Relaxed structures: CuPS3

The amount of Pt in CuPS3 was varied, by putting it in place of one Cu atom in cells of 40 and 20 atoms. In each cell the atoms and the lattice relaxed.

CuPS3 (P42/mnm), relaxed in HSE03:
{"group": "P4_2/mnm", "cell": {"a": 5.445, "c": 14.88}, "sites": [["Cu", "4d", 0, 0.5, 0.25], ["P", "4e", 0, 0, 0.0958], ["S", "4f", 0.2025, 0.2025, 0], ["S", "8j", 0.2262, 0.7738, 0.1635]]}

Pt substituting for Cu in CuPS3 (P42/mnm), 12.5% Pt, spin-polarized, relaxed in r2SCAN:
{"group": "I-4", "cell": {"a": 7.536, "c": 29.864}, "sites": [["Cu", "2a", 0, 0, 0], ["Cu", "2b", 0, 0, 0.5], ["Cu", "2c", 0, 0.5, 0.25], ["Cu", "4e", 0, 0, 0.2494], ["Cu", "4f", 0, 0.5, 0.5001], ["P", "8g", 0.2469, 0.2496, 0.1723], ["P", "8g", 0.2487, 0.2506, 0.0768], ["Pt", "2d", 0, 0.5, 0.75], ["S", "8g", 0.0126, 0.7565, 0.7952], ["S", "8g", 0.0171, 0.7503, 0.457], ["S", "8g", 0.0179, 0.7503, 0.9569], ["S", "8g", 0.0198, 0.7495, 0.2929], ["S", "8g", 0.0388, 0.2533, 0.124], ["S", "8g", 0.0436, 0.2508, 0.6252]]}

Pt substituting for Cu in CuPS3 (P42/mnm), 12.5% Pt, spin-polarized, relaxed in PBEsol (doubtful):
{"group": "I-4", "cell": {"a": 7.435, "c": 29.653}, "sites": [["Cu", "2a", 0, 0, 0], ["Cu", "2b", 0, 0, 0.5], ["Cu", "2c", 0, 0.5, 0.25], ["Cu", "4e", 0, 0, 0.2495], ["Cu", "4f", 0, 0.5, 0.0001], ["P", "8g", 0.2466, 0.2486, 0.1723], ["P", "8g", 0.2487, 0.2501, 0.0768], ["Pt", "2d", 0, 0.5, 0.75], ["S", "8g", 0.0059, 0.7571, 0.7952], ["S", "8g", 0.0124, 0.7505, 0.4569], ["S", "8g", 0.0124, 0.7501, 0.9569], ["S", "8g", 0.0156, 0.7495, 0.2929], ["S", "8g", 0.0344, 0.2532, 0.1239], ["S", "8g", 0.0397, 0.252, 0.6253]]}

Pt substituting for Cu in CuPS3 (P42/mnm), 12.5% Pt, spin-polarized, relaxed in HSE06 (doubtful: the run may have ended in a false, metastable or unconverged electronic or spin state):
{"group": "I-4", "cell": {"a": 7.698, "c": 29.776}, "sites": [["Cu", "2a", 0, 0, 0], ["Cu", "2b", 0, 0, 0.5], ["Cu", "2c", 0, 0.5, 0.25], ["Cu", "4e", 0, 0, 0.2492], ["Cu", "4f", 0, 0.5, 0.0001], ["P", "8g", 0.2483, 0.2485, 0.1726], ["P", "8g", 0.2495, 0.2501, 0.077], ["Pt", "2d", 0, 0.5, 0.75], ["S", "8g", 0.0179, 0.754, 0.7948], ["S", "8g", 0.0236, 0.7504, 0.4568], ["S", "8g", 0.0239, 0.7501, 0.9568], ["S", "8g", 0.0273, 0.75, 0.2927], ["S", "8g", 0.0461, 0.2519, 0.1244], ["S", "8g", 0.0487, 0.2514, 0.6252]]}

Pt substituting for Cu in CuPS3 (P42/mnm), 12.5% Pt, spin-polarized, relaxed in HSE03 (doubtful: the run may have ended in a false, metastable or unconverged electronic or spin state):
{"group": "I-4", "cell": {"a": 7.708, "c": 29.781}, "sites": [["Cu", "2a", 0, 0, 0], ["Cu", "2b", 0, 0, 0.5], ["Cu", "2c", 0, 0.5, 0.25], ["Cu", "4e", 0, 0, 0.2493], ["Cu", "4f", 0, 0.5, 0.0001], ["P", "8g", 0.2481, 0.2486, 0.1726], ["P", "8g", 0.2494, 0.25, 0.0769], ["Pt", "2d", 0, 0.5, 0.75], ["S", "8g", 0.0183, 0.754, 0.7946], ["S", "8g", 0.0238, 0.7504, 0.4569], ["S", "8g", 0.0241, 0.7501, 0.9569], ["S", "8g", 0.0273, 0.7499, 0.2927], ["S", "8g", 0.046, 0.2518, 0.1244], ["S", "8g", 0.0489, 0.2515, 0.6252]]}

Pt substituting for Cu in CuPS3 (P42/mnm), 25% Pt, spin-polarized, relaxed in r2SCAN:
{"group": "P-4", "cell": {"a": 5.33, "c": 14.979}, "sites": [["Cu", "1a", 0, 0, 0], ["Cu", "1b", 0, 0, 0.5], ["Cu", "1d", 0.5, 0.5, 0.5], ["P", "2g", 0, 0.5, 0.1567], ["P", "2g", 0, 0.5, 0.3468], ["Pt", "1c", 0.5, 0.5, 0], ["S", "4h", 0.2132, 0.2952, 0.2518], ["S", "4h", 0.2292, 0.7411, 0.09], ["S", "4h", 0.2319, 0.733, 0.4142]]}

Pt substituting for Cu in CuPS3 (P42/mnm), 25% Pt, spin-polarized, relaxed in PBEsol (doubtful):
{"group": "P-4", "cell": {"a": 5.248, "c": 14.909}, "sites": [["Cu", "1a", 0, 0, 0], ["Cu", "1b", 0, 0, 0.5], ["Cu", "1d", 0.5, 0.5, 0.5], ["P", "2g", 0, 0.5, 0.157], ["P", "2g", 0, 0.5, 0.347], ["Pt", "1c", 0.5, 0.5, 0], ["S", "4h", 0.2181, 0.2914, 0.252], ["S", "4h", 0.2347, 0.7471, 0.0905], ["S", "4h", 0.2378, 0.7388, 0.414]]}
